Relaxed structures: SrO

The amount of Er in SrO was varied, by putting it in place of one Sr atom in cells of 32, 16 and 8 atoms. In each cell the atoms and the lattice relaxed.

SrO (Fm-3m), relaxed in MS0 (VASP):
{"group": "Fm-3m", "cell": {"a": 5.181}, "sites": [["O", "4b", 0, 0, 0.5], ["Sr", "4a", 0, 0, 0]]}

Er substituting for Sr in SrO (Fm-3m), 25% Er, spin-polarized, relaxed in PBEsol (VASP):
{"group": "Pm-3m", "cell": {"a": 5.046}, "sites": [["Er", "1a", 0, 0, 0], ["O", "1b", 0.5, 0.5, 0.5], ["O", "3d", 0, 0, 0.5], ["Sr", "3c", 0, 0.5, 0.5]]}

Er substituting for Sr in SrO (Fm-3m), 25% Er, spin-polarized, relaxed in r2SCAN (VASP) (doubtful):
{"group": "Pm-3m", "cell": {"a": 5.071}, "sites": [["Er", "1a", 0, 0, 0], ["O", "1b", 0.5, 0.5, 0.5], ["O", "3d", 0, 0, 0.5], ["Sr", "3c", 0, 0.5, 0.5]]}
